Relaxed structures: TiPdNiAu

Films of TiPdNiAu with (100) faces were cut to different thicknesses. Each has the bulk's composition, and bare surfaces. The in-plane lattice was held at the bulk's, and all atoms relaxed.

TiPdNiAu (I-4m2), relaxed in PBEsol:
{"group": "I-4m2", "cell": {"a": 3.837, "c": 7.659}, "sites": [["Au", "2b", 0, 0, 0.5], ["Ni", "2d", 0, 0.5, 0.75], ["Pd", "2c", 0, 0.5, 0.25], ["Ti", "2a", 0, 0, 0]]}

TiPdNiAu (I-4m2), relaxed in r2SCAN+rVV10:
{"group": "I-4m2", "cell": {"a": 3.846, "c": 7.678}, "sites": [["Au", "2b", 0, 0, 0.5], ["Ni", "2d", 0, 0.5, 0.75], ["Pd", "2c", 0, 0.5, 0.25], ["Ti", "2a", 0, 0, 0]]}

The (100) surface of TiPdNiAu (I-4m2), 5.8 Å film, relaxed in r2SCAN:
12
Lattice="3.8607 0 0 0 7.7064 0 0 0 16.836" pbc="T T F"
Au 1.93 0.1 6.385
Ti 1.93 3.648 6.535
Pd 0 5.776 6.509
Ni 0 2.06 6.635
Pd 1.93 1.914 8.418
Au 0 3.931 8.418
Ni 1.93 5.755 8.418
Ti 0 7.617 8.418
Ni 0 2.06 10.201
Ti 1.93 3.648 10.301
Pd 0 5.776 10.327
Au 1.93 0.1 10.451

The (100) surface of TiPdNiAu (I-4m2), 5.8 Å film, relaxed in PBEsol:
12
Lattice="3.837 0 0 0 7.6591 0 0 0 16.836" pbc="T T F"
Au 1.918 0.08 6.417
Pd 0 5.732 6.527
Ti 1.918 3.689 6.56
Ni 0 2.011 6.664
Pd 1.918 1.919 8.418
Au 0 3.893 8.418
Ni 1.918 5.69 8.418
Ti 0 7.599 8.418
Ni 0 2.011 10.172
Ti 1.918 3.689 10.276
Pd 0 5.732 10.309
Au 1.918 0.08 10.419

The (100) surface of TiPdNiAu (I-4m2), 5.8 Å film, relaxed in r2SCAN+rVV10:
12
Lattice="3.8458 0 0 0 7.6784 0 0 0 16.836" pbc="T T F"
Au 1.923 0.098 6.393
Ti 1.923 3.645 6.531
Pd 0 5.75 6.509
Ni 0 2.046 6.639
Pd 1.923 1.912 8.418
Au 0 3.915 8.418
Ni 1.923 5.735 8.418
Ti 0 7.592 8.418
Ni 0 2.046 10.197
Ti 1.923 3.645 10.305
Pd 0 5.75 10.327
Au 1.923 0.098 10.443

The (100) surface of TiPdNiAu (I-4m2), 7.7 Å film, relaxed in r2SCAN:
16
Lattice="3.8607 0 0 0 7.7064 0 0 0 18.7539" pbc="T T F"
Au 1.93 0.115 6.329
Pd 0 5.731 6.525
Ni 0 2.069 6.642
Ti 1.93 3.709 6.589
Ti 0 7.677 8.27
Pd 1.93 1.938 8.447
Ni 1.93 5.734 8.362
Au 0 3.853 8.493
Au 1.93 0 10.261
Pd 0 5.791 10.307
Ni 0 1.881 10.392
Ti 1.93 3.824 10.484
Ni 1.93 5.922 12.111
Pd 1.93 1.878 12.229
Ti 0 7.562 12.165
Au 0 3.968 12.425

The (100) surface of TiPdNiAu (I-4m2), 7.7 Å film, relaxed in PBEsol:
16
Lattice="3.837 0 0 0 7.6591 0 0 0 18.7539" pbc="T T F"
Au 1.918 0.099 6.361
Pd 0 5.694 6.544
Ti 1.918 3.727 6.617
Ni 0 2.02 6.675
Ti 0 7.638 8.283
Ni 1.918 5.698 8.373
Pd 1.918 1.931 8.454
Au 0 3.83 8.492
Au 1.918 0.001 10.262
Pd 0 5.76 10.3
Ni 0 1.868 10.381
Ti 1.918 3.808 10.471
Ni 1.918 5.849 12.079
Ti 0 7.557 12.137
Pd 1.918 1.864 12.21
Au 0 3.929 12.393

The (100) surface of TiPdNiAu (I-4m2), 7.7 Å film, relaxed in r2SCAN+rVV10:
16
Lattice="3.8458 0 0 0 7.6784 0 0 0 18.7539" pbc="T T F"
Au 1.923 0.114 6.339
Pd 0 5.709 6.527
Ni 0 2.054 6.648
Ti 1.923 3.698 6.585
Ti 0 7.648 8.277
Ni 1.923 5.718 8.366
Pd 1.923 1.932 8.452
Au 0 3.841 8.491
Au 1.923 0.002 10.263
Pd 0 5.771 10.302
Ni 0 1.879 10.388
Ti 1.923 3.809 10.477
Ni 1.923 5.894 12.106
Pd 1.923 1.87 12.227
Ti 0 7.537 12.169
Au 0 3.953 12.415

The (100) surface of TiPdNiAu (I-4m2), 9.6 Å film, relaxed in r2SCAN:
20
Lattice="3.8607 0 0 0 7.7064 0 0 0 20.6719" pbc="T T F"
Au 1.93 0.142 6.35
Ti 1.93 3.611 6.539
Pd 0 5.774 6.492
Ni 0 2.055 6.648
Ti 0 7.667 8.305
Au 0 3.893 8.42
Ni 1.93 5.764 8.353
Pd 1.93 1.927 8.487
Ni 0 1.912 10.336
Ti 1.93 3.897 10.336
Pd 0 5.782 10.336
Au 1.93 7.658 10.336
Pd 1.93 1.927 12.185
Au 0 3.893 12.252
Ni 1.93 5.764 12.319
Ti 0 7.667 12.366
Ni 0 2.055 14.024
Ti 1.93 3.611 14.133
Pd 0 5.774 14.18
Au 1.93 0.142 14.322

The (100) surface of TiPdNiAu (I-4m2), 9.6 Å film, relaxed in PBEsol:
20
Lattice="3.837 0 0 0 7.6591 0 0 0 20.6719" pbc="T T F"
Au 1.918 0.121 6.388
Pd 0 5.726 6.518
Ti 1.918 3.645 6.575
Ni 0 2.019 6.679
Ti 0 7.627 8.326
Au 0 3.863 8.435
Ni 1.918 5.723 8.368
Pd 1.918 1.919 8.491
Ni 0 1.898 10.336
Ti 1.918 3.868 10.336
Pd 0 5.749 10.336
Au 1.918 7.617 10.336
Pd 1.918 1.919 12.181
Au 0 3.863 12.237
Ni 1.918 5.723 12.304
Ti 0 7.627 12.346
Ni 0 2.019 13.993
Ti 1.918 3.645 14.097
Pd 0 5.726 14.154
Au 1.918 0.121 14.284

The (100) surface of TiPdNiAu (I-4m2), 9.6 Å film, relaxed in r2SCAN+rVV10:
20
Lattice="3.8458 0 0 0 7.6784 0 0 0 20.6719" pbc="T T F"
Au 1.923 0.138 6.363
Ti 1.923 3.61 6.541
Pd 0 5.747 6.499
Ni 0 2.043 6.655
Ti 0 7.64 8.315
Au 0 3.878 8.426
Ni 1.923 5.746 8.36
Pd 1.923 1.921 8.491
Ni 0 1.906 10.336
Ti 1.923 3.88 10.336
Pd 0 5.761 10.336
Au 1.923 7.633 10.336
Pd 1.923 1.921 12.181
Au 0 3.878 12.246
Ni 1.923 5.746 12.312
Ti 0 7.64 12.357
Ni 0 2.043 14.017
Ti 1.923 3.61 14.131
Pd 0 5.747 14.173
Au 1.923 0.138 14.309

The (100) surface of TiPdNiAu (I-4m2), 11.5 Å film, relaxed in r2SCAN:
24
Lattice="3.8607 0 0 0 7.7064 0 0 0 22.5899" pbc="T T F"
Au 1.93 0.142 6.329
Ti 1.93 3.643 6.545
Pd 0 5.757 6.486
Ni 0 2.065 6.649
Ti 0 7.655 8.27
Au 0 3.895 8.439
Ni 1.93 5.764 8.351
Pd 1.93 1.94 8.463
Ni 0 1.915 10.334
Au 1.93 7.67 10.283
Ti 1.93 3.879 10.367
Pd 0 5.767 10.366
Ti 0 0.026 12.223
Pd 1.93 1.913 12.224
Au 0 3.817 12.307
Ni 1.93 5.768 12.256
Pd 0 5.793 14.127
Au 1.93 0.041 14.151
Ni 0 1.911 14.239
Ti 1.93 3.802 14.32
Ni 1.93 5.918 15.941
Ti 0 7.496 16.045
Pd 1.93 1.904 16.104
Au 0 3.995 16.261

The (100) surface of TiPdNiAu (I-4m2), 11.5 Å film, relaxed in PBEsol:
24
Lattice="3.837 0 0 0 7.6591 0 0 0 22.5899" pbc="T T F"
Au 1.918 0.121 6.375
Pd 0 5.716 6.521
Ti 1.918 3.668 6.584
Ni 0 2.024 6.688
Ti 0 7.617 8.297
Ni 1.918 5.723 8.372
Pd 1.918 1.931 8.476
Au 0 3.865 8.455
Ni 0 1.905 10.342
Au 1.918 7.629 10.292
Ti 1.918 3.852 10.374
Pd 0 5.734 10.367
Ti 0 0.023 12.216
Pd 1.918 1.905 12.223
Ni 1.918 5.735 12.248
Au 0 3.799 12.298
Au 1.918 0.036 14.134
Pd 0 5.76 14.114
Ni 0 1.893 14.218
Ti 1.918 3.787 14.293
Ni 1.918 5.853 15.901
Ti 0 7.497 16.006
Pd 1.918 1.886 16.068
Au 0 3.951 16.215

The (100) surface of TiPdNiAu (I-4m2), 11.5 Å film, relaxed in r2SCAN+rVV10:
24
Lattice="3.8458 0 0 0 7.6784 0 0 0 22.5899" pbc="T T F"
Au 1.923 0.138 6.347
Ti 1.923 3.637 6.55
Pd 0 5.734 6.499
Ni 0 2.05 6.662
Ti 0 7.627 8.285
Au 0 3.88 8.446
Ni 1.923 5.745 8.363
Pd 1.923 1.933 8.472
Ni 0 1.91 10.338
Au 1.923 7.645 10.288
Ti 1.923 3.864 10.369
Pd 0 5.746 10.368
Ti 0 0.025 12.221
Pd 1.923 1.907 12.222
Au 0 3.806 12.302
Ni 1.923 5.749 12.252
Au 1.923 0.041 14.144
Pd 0 5.773 14.118
Ni 0 1.906 14.227
Ti 1.923 3.788 14.305
Ni 1.923 5.889 15.928
Ti 0 7.476 16.04
Pd 1.923 1.895 16.091
Au 0 3.977 16.243
